Relaxed structures: AuAg3

One point defect at a time was put into AuAg3: Ag vacancy (site 1 of 2); Ag vacancy (site 2 of 2); N interstitial. The perfect cell has 32 atoms. Its lattice was held, and the atoms relaxed.

A neutral Ag vacancy (site 1 of 2) in AuAg3 (I4/mmm), 32-atom cell, relaxed in r2SCAN:
{"group": "P4/mmm", "cell": {"a": 8.217, "c": 8.218}, "sites": [["Ag", "1c", 0.5, 0.5, 0], ["Ag", "2f", 0, 0.5, 0], ["Ag", "4k", 0.2478, 0.2478, 0.5], ["Ag", "8s", 0, 0.2465, 0.2441], ["Ag", "8t", 0.2493, 0.5, 0.2508], ["Au", "1b", 0, 0, 0.5], ["Au", "1d", 0.5, 0.5, 0.5], ["Au", "2e", 0, 0.5, 0.5], ["Au", "4j", 0.2488, 0.2488, 0]]}

A neutral Ag vacancy (site 1 of 2) in AuAg3 (I4/mmm), 32-atom cell, relaxed in PBEsol:
{"group": "P4/mmm", "cell": {"a": 8.118, "c": 8.113}, "sites": [["Ag", "1c", 0.5, 0.5, 0], ["Ag", "2f", 0, 0.5, 0], ["Ag", "4k", 0.2482, 0.2482, 0.5], ["Ag", "8s", 0, 0.2466, 0.2448], ["Ag", "8t", 0.2491, 0.5, 0.2504], ["Au", "1b", 0, 0, 0.5], ["Au", "1d", 0.5, 0.5, 0.5], ["Au", "2e", 0, 0.5, 0.5], ["Au", "4j", 0.2486, 0.2486, 0]]}

A neutral Ag vacancy (site 2 of 2) in AuAg3 (I4/mmm), 32-atom cell, relaxed in r2SCAN:
{"group": "P-4m2", "cell": {"a": 8.217, "c": 8.218}, "sites": [["Ag", "1a", 0, 0, 0], ["Ag", "1c", 0.5, 0.5, 0.5], ["Ag", "1d", 0, 0, 0.5], ["Ag", "2g", 0, 0.5, 0.0003], ["Ag", "2g", 0, 0.5, 0.497], ["Ag", "4h", 0.254, 0.254, 0], ["Ag", "4i", 0.2497, 0.2497, 0.5], ["Ag", "4j", 0, 0.2504, 0.7512], ["Ag", "4k", 0.2558, 0.5, 0.2462], ["Au", "4j", 0, 0.2514, 0.2489], ["Au", "4k", 0.2514, 0.5, 0.751]]}

A neutral Ag vacancy (site 2 of 2) in AuAg3 (I4/mmm), 32-atom cell, relaxed in PBEsol:
{"group": "P-4m2", "cell": {"a": 8.118, "c": 8.113}, "sites": [["Ag", "1a", 0, 0, 0], ["Ag", "1c", 0.5, 0.5, 0.5], ["Ag", "1d", 0, 0, 0.5], ["Ag", "2g", 0, 0.5, 0.0001], ["Ag", "2g", 0, 0.5, 0.4977], ["Ag", "4h", 0.254, 0.254, 0], ["Ag", "4i", 0.2501, 0.2501, 0.5], ["Ag", "4j", 0, 0.2504, 0.7512], ["Ag", "4k", 0.255, 0.5, 0.2465], ["Au", "4j", 0, 0.2513, 0.2488], ["Au", "4k", 0.2516, 0.5, 0.7513]]}

A neutral N interstitial in AuAg3 (I4/mmm), 32-atom cell, relaxed in r2SCAN:
{"group": "P4mm", "cell": {"a": 8.217, "c": 8.218}, "sites": [["Ag", "1a", 0, 0, 0.5134], ["Ag", "1b", 0.5, 0.5, 0.5021], ["Ag", "2c", 0, 0.5, 0.5042], ["Ag", "4d", 0.2503, 0.2503, 0.9998], ["Ag", "4e", 0, 0.2533, 0.7475], ["Ag", "4e", 0, 0.2689, 0.2531], ["Ag", "4f", 0.2508, 0.5, 0.7524], ["Ag", "4f", 0.2535, 0.5, 0.2501], ["Au", "1a", 0, 0, 0.9775], ["Au", "1b", 0.5, 0.5, 0.0006], ["Au", "2c", 0, 0.5, 0.9966], ["Au", "4d", 0.2522, 0.2522, 0.5022], ["N", "1a", 0, 0, 0.2348]]}

A neutral N interstitial in AuAg3 (I4/mmm), 32-atom cell, relaxed in PBEsol:
{"group": "P4mm", "cell": {"a": 8.118, "c": 8.113}, "sites": [["Ag", "1a", 0, 0, 0.5143], ["Ag", "1b", 0.5, 0.5, 0.5017], ["Ag", "2c", 0, 0.5, 0.5041], ["Ag", "4d", 0.2502, 0.2502, 0.9999], ["Ag", "4e", 0, 0.2535, 0.7481], ["Ag", "4e", 0, 0.2679, 0.2523], ["Ag", "4f", 0.2509, 0.5, 0.7516], ["Ag", "4f", 0.2535, 0.5, 0.25], ["Au", "1a", 0, 0, 0.9795], ["Au", "1b", 0.5, 0.5, 0.0003], ["Au", "2c", 0, 0.5, 0.9966], ["Au", "4d", 0.2516, 0.2516, 0.5016], ["N", "1a", 0, 0, 0.2387]]}
